MnBiSbO6 (P312)

MnBiSbO6 was modelled from MnSb2O6 (P-31m) by replacing 50% of the Sb by Bi in an ordered pattern.

The geometry is from r2SCAN (our DFT code, 500 eV cutoff) under symmetry constraints. Values from PBEsol (our DFT code) and the machine-learned potential PET-OMat-S follow a separate relaxation.

Computing times, on virtual CPUs of a shared AMD EPYC server
Method | k-points | One run
r2SCAN (our DFT code) | 7×7×6 | 88 s on 1 CPU
r2SCAN (VASP) | 7×7×6 | not given
PBEsol (our DFT code) | 7×7×6 | 44 s on 1 CPU
SCAN (VASP) | 7×7×6 | not given
r2SCAN+SOC (VASP) | 7×7×6 | not given
rMS-RPBEl (VASP) | 7×7×6 | not given
HSE06 (our DFT code) | 7×7×6 | 59 s on 8 CPUs
HISS (our DFT code) | 7×7×6 | 56 s on 8 CPUs
PET-OMat-S | n/a | under 1 s on 1 CPU
PBEsol+DMFT (w2dynamics) | 8×8×8 | not given
One run is the wall time to compute the 9-atom cell from scratch, at fixed geometry with those k-points, plus any analysis of its bands, orbitals and charges, which differs between methods. DMFT's k-points and times are for primitive cells, which can have fewer atoms, and one run covers its bands and all the iterations of its loop.

r2SCAN tends to overstate a metal's moments. r2SCAN often misses the gap of magnetic compounds like this one. The formation energy's elemental references include antiferromagnetic fcc Mn. The density of states is a broadened average over interpolated bands, and can be 20% or more from the value at the Fermi level itself. Bulk MnBiSbO6 was computed with parallel spins. At its relaxed geometry under PBEsol, the lower of two antiparallel starts ends within 15 meV per magnetic atom, so the true order is left open. That test may not hold for r2SCAN, which finds much larger moments.

The crystal is trigonal (P312). Its primitive cell in extended XYZ format, in Å:
9
Lattice="5.3506 0 0 -2.6753 4.6338 0 0 0 4.5943" pbc="T T T"
O 1.867 0.073 1.202
O 3.483 0.073 3.392
O 4.354 1.581 1.202
O 3.546 2.98 3.392
O 1.805 2.98 1.202
O 0.997 1.581 3.392
Mn 0 0 0
Bi 0 3.089 2.297
Sb 2.675 1.545 2.297

Property | Method and value
Formation energy (eV/atom) | r2SCAN gives −1.358
Spin moment per atom (μB) | r2SCAN gives 0.55, PBEsol gives 0.34
Volume per atom (Å³) | r2SCAN gives 12.66, PET-OMat-S gives 13.40
Bulk modulus (GPa) | PET-OMat-S gives 100
Density of states within 0.4 eV of E_F (states/eV per atom) | r2SCAN gives 0.13, PBEsol gives 0.24
Shear modulus (GPa) | PET-OMat-S gives 45

It has no band gap in r2SCAN, and the states at the Fermi level are mainly Mn d and O p. Dynamical mean-field theory (PBEsol+DMFT in w2dynamics; U = 6.8 eV and J = 0.76 eV on Mn d; a static U of 8 eV on O p and 2 eV on Sb p) describes the paramagnet at 600 K. Such results depend on U and J, and a gap is typically 0.6 eV off. The paramagnet is an insulator, whose states are 50% Mn d just below the gap and 1% just above. It has a gap of about 1.5 eV and unscreened d moments of up to 4.8 μB.

At 0 K, r2SCAN finds no imaginary vibration at the zone centre, though PBEsol finds it unstable, with imaginary vibration at the zone centre (down to 39i cm⁻¹).